Trigonal ZnLa2PbO6 from first principles

This crystal was built from CaLa2GeO6 (R-3) by replacing Ge by Pb, then replacing Ca by Zn.

VASP relaxed the cell in HSE06, with PBE PAW potentials (O, Zn, La, Pb_d), a 520 eV cutoff, Gaussian smearing of 0.02 eV, 25% exact exchange screened at 0.2 1/Å, and energies, forces and stresses corrected to twice the k-points along each axis by r2SCAN's change. A copy was also relaxed with r2SCAN (VASP) and the machine-learned potential MACE-MPA-0.

Computing times, on virtual CPUs of a shared Intel Xeon server
Method | k-points | One run
HSE06 (VASP) | 2×2×2 | 7.7 min on 2 CPUs
r2SCAN (VASP) | 5×5×5 | 4.9 min on 4 CPUs
mBJ (VASP) | 5×5×5 | 9.9 min on 1 CPU
MACE-MPA-0 | n/a | under 1 s on 1 CPU
One run is the wall time to compute the 10-atom cell from scratch, at fixed geometry with those k-points, plus any analysis of its bands, orbitals and charges, which differs between methods. Semilocal runs correct the energies, forces and stresses of HSE06 (VASP) for a coarse k-mesh, and a single run's time leaves them out.

Spin-orbit coupling is left out of the properties listed below, though the crystal holds Pb. Optical values are for the mean permittivity over polarisations, from direct transitions, broadened by 0.1 eV or more, and lack excitons, local fields and phonons. They have a k-mesh of their own (8×8×8), which can leave them a few per cent off. For HSE06 they come from its own bands, often on a coarser mesh. The onset of absorption is not the band gap. In tests on known crystals, it was typically 23% too low in PBEsol and 8% too low in r2SCAN, but 9% too high with the hybrid HSE06. In tests on transparent crystals, the index at 589 nm was typically 11% too high in PBEsol and 6% too high in r2SCAN, and 3 or 4% off with the hybrid HSE06. The HSE06 k-mesh is coarse, which can put its gap about 0.1 eV off.

Property | HSE06 | r2SCAN | MACE-MPA-0
Band gap (eV) | 3.03 | 1.85 | n/a
Formation energy (eV/atom) | −2.327 | −2.505 | −2.381
Volume per atom (Å³) | 13.67 | 13.74 | 14.15
Onset of strong absorption (10 per μm), in eV | 4.34 | 3.12 | n/a
Reflectance at 589 nm (%) | 13.0 | 17.5 | n/a
Refractive index at 589 nm | 2.13 | 2.44 | n/a

In HSE06 the gap is direct; the valence edge is mainly O p; the conduction edge is mainly Pb s and O p. PBEsol in the program GPAW has no result, as it didn't converge within the allowed steps. LDA in the program GPAW has no result, as it didn't converge within the allowed steps.

At 0 K, MACE-MPA-0 finds it unstable against strain.

The crystal is trigonal, R-3 (No. 148, hexagonal axes), with a = 5.850 Å, c = 13.840 Å. Its sites are O 18f (0.4041, 0.0074, 0.2488); Zn 3a (0, 0, 0); Pb 3b (0, 0, 1/2); La 6c (0, 0, 0.2431). La has 3 O at 2.34 Å; Zn has 6 O at 2.11 Å; Pb has 6 O at 2.15 Å.